Relaxed structures: Pb2HfTiO6

One point defect at a time was put into Pb2HfTiO6: O vacancy (next to 2 Ti); O vacancy (next to 2 Hf). The perfect cell has 30 atoms. Its lattice was held, and the atoms relaxed.

Pb2HfTiO6 (Pm), relaxed in PBE (VASP):
{"group": "Pm", "cell": {"a": 4.054, "b": 8.012, "c": 4.287, "beta": 90.0}, "sites": [["Hf", "1b", 0, 0.5, 0.0966], ["O", "1a", 0.4999, 0, 0.029], ["O", "1a", 0.9999, 0, 0.5249], ["O", "1b", 0.5, 0.5, 0.0253], ["O", "1b", 0, 0.5, 0.5594], ["O", "2c", 0.9999, 0.2404, 0.0254], ["Pb", "2c", 0.5001, 0.2424, 0.6604], ["Ti", "1a", 0.0002, 0, 0.1132]]}

A neutral O vacancy (next to 2 Ti) in Pb2HfTiO6 (Pm), 30-atom cell, relaxed in PBE (VASP):
29
Lattice="4.0539 0 4.2874 0 8.0117 0 -8.1079 0 4.2874" pbc="T T T"
O 0.03 1.905 0.129
O 0.03 6.107 0.129
Hf 0.002 4.006 0.293
Ti -0.224 0 0.441
O 0.015 0 2.205
O -3.927 0 2.27
O -0.085 4.006 2.34
O -3.88 4.006 2.438
Pb 1.921 1.994 2.7
Pb 1.921 6.018 2.7
Pb -1.974 2.075 2.8
Pb -1.974 5.936 2.8
O 1.975 0 4.368
O -4.077 1.908 4.426
O 0.019 1.935 4.389
O -2.013 4.006 4.438
O 2.004 4.006 4.35
O -4.077 6.104 4.426
O 0.019 6.077 4.389
O -1.966 0 4.525
O -6.077 4.006 4.451
Hf -4.063 4.006 4.72
Ti -3.848 0 4.782
Ti 0.019 0 4.794
Hf 0.006 4.006 4.769
O -4.191 0 6.525
O -4.142 4.006 6.696
Pb -2.004 1.712 7.227
Pb -2.004 6.3 7.227

A neutral O vacancy (next to 2 Hf) in Pb2HfTiO6 (Pm), 30-atom cell, relaxed in PBE (VASP):
29
Lattice="4.0539 0 4.2874 0 8.0117 0 -8.1079 0 4.2874" pbc="T T T"
O 0.003 1.947 0.13
O 0.003 6.065 0.13
Ti 0.018 0 0.436
Hf -0.046 4.006 0.405
O -0.047 0 2.218
O -3.961 0 2.26
O -4.121 4.006 2.406
O 0.117 4.006 2.371
Pb -2.002 1.844 2.825
Pb 2.002 1.941 2.753
Pb 2.002 6.071 2.753
Pb -2.002 6.167 2.825
O -2.037 0 4.4
O 2.014 0 4.392
O -4.077 1.941 4.433
O -0.002 1.931 4.379
O -2.031 4.006 4.37
O 2.031 4.006 4.444
O -4.077 6.071 4.433
O -0.002 6.081 4.379
O -6.087 0 4.46
Hf -4.002 4.006 4.675
Hf 0 4.006 4.701
Ti -4.069 0 4.811
Ti 0.048 0 4.788
O -4.102 0 6.571
O -4.11 4.006 6.661
Pb -2.015 2.067 7.177
Pb -2.015 5.945 7.177
